Relaxed structures: HfTiSi4

A uniaxial stress strained HfTiSi4 along [001]. Positive strain is tensile. Indices refer to the conventional cell of the ordered crystal (Amm2). The atoms and the rest of the lattice relaxed, so that the only stress is the imposed one.

HfTiSi4 (Amm2), -0.5% uniaxial strain along [001], relaxed in PBE (GPAW):
{"group": "Amm2", "cell": {"a": 3.624, "b": 3.623, "c": 14.088}, "sites": [["Hf", "2b", 0.5, 0, 0.8941], ["Si", "2a", 0, 0, 0.451], ["Si", "2a", 0, 0, 0.744], ["Si", "2b", 0.5, 0, 0.244], ["Si", "2b", 0.5, 0, 0.5642], ["Ti", "2a", 0, 0, 0.1028]]}

HfTiSi4 (Amm2), -1% uniaxial strain along [001], relaxed in PBE (GPAW):
{"group": "Amm2", "cell": {"a": 3.627, "b": 3.628, "c": 14.017}, "sites": [["Hf", "2b", 0.5, 0, 0.8944], ["Si", "2a", 0, 0, 0.4507], ["Si", "2a", 0, 0, 0.744], ["Si", "2b", 0.5, 0, 0.244], ["Si", "2b", 0.5, 0, 0.5644], ["Ti", "2a", 0, 0, 0.1025]]}

HfTiSi4 (Amm2), -1.5% uniaxial strain along [001], relaxed in PBE (GPAW):
{"group": "Amm2", "cell": {"a": 3.63, "b": 3.632, "c": 13.947}, "sites": [["Hf", "2b", 0.5, 0, 0.8947], ["Si", "2a", 0, 0, 0.4503], ["Si", "2a", 0, 0, 0.744], ["Si", "2b", 0.5, 0, 0.244], ["Si", "2b", 0.5, 0, 0.5646], ["Ti", "2a", 0, 0, 0.1023]]}

HfTiSi4 (Amm2), -1.5% uniaxial strain along [001], other dimensions held, relaxed in PBE (GPAW):
{"group": "Amm2", "cell": {"a": 3.621, "b": 3.619, "c": 13.947}, "sites": [["Hf", "2b", 0.5, 0, 0.1053], ["Si", "2a", 0, 0, 0.256], ["Si", "2a", 0, 0, 0.5495], ["Si", "2b", 0.5, 0, 0.4353], ["Si", "2b", 0.5, 0, 0.7561], ["Ti", "2a", 0, 0, 0.8977]]}
